Relaxed structures: Ga3P2As

In Ga3P2As, every As atom was replaced by N or Sb. Each began in the structure of Ga3P2As, and the atoms and the lattice relaxed within its symmetry.

Ga3P2As (I-4m2), relaxed in WC (Quantum ESPRESSO):
{"group": "I-4m2", "cell": {"a": 3.904, "c": 16.524}, "sites": [["As", "2d", 0, 0.5, 0.75], ["Ga", "2b", 0, 0, 0.5], ["Ga", "4e", 0, 0, 0.1625], ["P", "4f", 0, 0.5, 0.0813]]}

Ga3P2As (I-4m2), relaxed in PBEsol+D3 (SIESTA):
{"group": "I-4m2", "cell": {"a": 3.903, "c": 16.526}, "sites": [["As", "2d", 0, 0.5, 0.75], ["Ga", "2b", 0, 0, 0.5], ["Ga", "4e", 0, 0, 0.1624], ["P", "4f", 0, 0.5, 0.0813]]}

Ga3P2N (I-4m2), relaxed in PBEsol (VASP):
{"group": "I-4m2", "cell": {"a": 3.644, "c": 15.211}, "sites": [["Ga", "2b", 0, 0, 0.5], ["Ga", "4e", 0, 0, 0.1857], ["N", "2d", 0, 0.5, 0.75], ["P", "4f", 0, 0.5, 0.0926]]}

Ga3P2N (I-4m2), relaxed in WC (Quantum ESPRESSO):
{"group": "I-4m2", "cell": {"a": 3.647, "c": 15.218}, "sites": [["Ga", "2b", 0, 0, 0.5], ["Ga", "4e", 0, 0, 0.1856], ["N", "2d", 0, 0.5, 0.75], ["P", "4f", 0, 0.5, 0.0926]]}

Ga3P2N (I-4m2), relaxed in PBEsol+D3 (SIESTA):
{"group": "I-4m2", "cell": {"a": 3.648, "c": 15.233}, "sites": [["Ga", "2b", 0, 0, 0.5], ["Ga", "4e", 0, 0, 0.1855], ["N", "2d", 0, 0.5, 0.75], ["P", "4f", 0, 0.5, 0.0926]]}

Ga3P2Sb (I-4m2), relaxed in WC (Quantum ESPRESSO):
{"group": "I-4m2", "cell": {"a": 4.005, "c": 16.962}, "sites": [["Ga", "2b", 0, 0, 0.5], ["Ga", "4e", 0, 0, 0.1543], ["P", "4f", 0, 0.5, 0.0772], ["Sb", "2d", 0, 0.5, 0.75]]}

Ga3P2Sb (I-4m2), relaxed in PBEsol+D3 (SIESTA):
{"group": "I-4m2", "cell": {"a": 4.008, "c": 16.976}, "sites": [["Ga", "2b", 0, 0, 0.5], ["Ga", "4e", 0, 0, 0.1543], ["P", "4f", 0, 0.5, 0.0771], ["Sb", "2d", 0, 0.5, 0.75]]}

Ga3P2Sb (I-4m2), held on the lattice of Ga3P2As, relaxed in PBEsol (VASP):
{"group": "I-4m2", "cell": {"a": 3.9, "c": 16.511}, "sites": [["Ga", "2b", 0, 0, 0.5], ["Ga", "4e", 0, 0, 0.1536], ["P", "4f", 0, 0.5, 0.077], ["Sb", "2d", 0, 0.5, 0.75]]}

Ga3P2Sb (I-4m2), held on the lattice of Ga3P2As, relaxed in WC (Quantum ESPRESSO):
{"group": "I-4m2", "cell": {"a": 3.904, "c": 16.524}, "sites": [["Ga", "2b", 0, 0, 0.5], ["Ga", "4e", 0, 0, 0.1538], ["P", "4f", 0, 0.5, 0.0771], ["Sb", "2d", 0, 0.5, 0.75]]}

Ga3P2Sb (I-4m2), held on the lattice of Ga3P2As, relaxed in PBEsol+D3 (SIESTA):
{"group": "I-4m2", "cell": {"a": 3.903, "c": 16.526}, "sites": [["Ga", "2b", 0, 0, 0.5], ["Ga", "4e", 0, 0, 0.1535], ["P", "4f", 0, 0.5, 0.0769], ["Sb", "2d", 0, 0.5, 0.75]]}
